Relaxed structures: NiFe

One point defect at a time was put into NiFe: Fe vacancy; Ni vacancy; Fe-on-Ni antisite. The perfect cell has 32 atoms. Its lattice was held, and the atoms relaxed.

A neutral Fe-on-Ni antisite in NiFe (R-3m), 32-atom cell, spin-polarized, relaxed in PBEsol (VASP):
{"group": "R-3m", "cell": {"a": 9.89, "c": 12.208}, "sites": [["Fe", "3a", 0, 0, 0], ["Fe", "3b", 0, 0, 0.5], ["Fe", "9d", 0, 0.5, 0.5], ["Fe", "18g", 0, 0.2499, 0.5], ["Fe", "18h", 0.0834, 0.1668, 0.1683], ["Ni", "9e", 0, 0.5, 0], ["Ni", "18f", 0, 0.2502, 0], ["Ni", "18h", 0.0834, 0.1667, 0.666]]}
